Relaxed structures: In

In pure In, every In atom was replaced by Ti, Fe, Mo or Ag. Each began in the structure of In, and the atoms and the lattice relaxed within its symmetry.

In (Im-3m), relaxed in r2SCAN+D3(BJ) (VASP):
{"group": "Im-3m", "cell": {"a": 3.73}, "sites": [["In", "2a", 0, 0, 0]]}

Ti (Im-3m), unstable to distortion according to a learned potential, relaxed in AM05 (SIESTA):
{"group": "Im-3m", "cell": {"a": 3.223}, "sites": [["Ti", "2a", 0, 0, 0]]}

Ag (Im-3m), unstable to distortion according to a learned potential, relaxed in AM05 (Quantum ESPRESSO):
{"group": "Im-3m", "cell": {"a": 3.224}, "sites": [["Ag", "2a", 0, 0, 0]]}
